MgBeGe2As3P (P1)

This crystal was derived from MgBeSi2P4 (I-4) by replacing Si by Ge, then replacing 75% of the P by As in an ordered pattern.

How was it computed?
We optimised the atoms and lattice with plane-wave PBEsol in our DFT code. We then ran the hybrid HSE06 (VASP) on the result. For comparison we relaxed it with r2SCAN (our DFT code).

Computing times, on virtual CPUs of a shared AMD EPYC server
Method | k-points | One run
PBEsol (our DFT code) | 7×7×7 | 3.1 min on 1 CPU
r2SCAN (our DFT code) | 7×7×7 | 2.2 min on 1 CPU
HSE06 (VASP) | 4×4×4 | not given
DD-RSH-CAM (VASP) | 4×4×4 | not given
One run is the wall time to compute the 8-atom cell from scratch, at fixed geometry with those k-points, plus any analysis of its bands, orbitals and charges, which differs between methods. One run of DD-RSH-CAM (VASP) leaves out the run for its permittivity.

The formation energy's elemental references include orthorhombic P.

What does the calculation predict?
Band gap (eV): PBEsol gives 0.57, HSE06 gives 1.33, r2SCAN gives 0.96
Formation energy (eV/atom): PBEsol gives −0.177, r2SCAN gives −0.279
Volume per atom (Å³): PBEsol gives 21.36, r2SCAN gives 21.53
Bulk modulus (GPa): PBEsol gives 68, r2SCAN gives 70
Harmonic-mean hole mass (m_e): PBEsol gives 0.20, r2SCAN gives 0.24
Shear modulus (GPa): PBEsol gives 36, r2SCAN gives 41

In PBEsol the gap is indirect; the valence edge is mainly As p.

What is known of its stability?
At 0 K, PBEsol finds no imaginary vibration at the zone centre.

Where are the atoms?
The crystal is triclinic (P1). Its primitive cell in extended XYZ format, in Å:
8
Lattice="-2.7669 -2.7843 5.5091 2.7948 2.8167 5.5395 -2.7758 2.7653 -5.5232" pbc="T T T"
Be 0.069 2.761 2.818
Mg 2.732 2.778 5.481
Ge 0.039 0.054 5.511
Ge -2.789 0.033 2.764
P 1.265 1.398 4.038
As -1.324 1.535 1.491
As -4.022 1.366 -1.475
As -1.405 1.302 7.012

Mg has 3 As at 2.54 to 2.55 and 1 P at 2.48 Å; Be has 3 As at 2.27 to 2.29 and 1 P at 2.19 Å; Ge has 3 As at 2.43 to 2.47 and 1 P at 2.34 to 2.37 Å.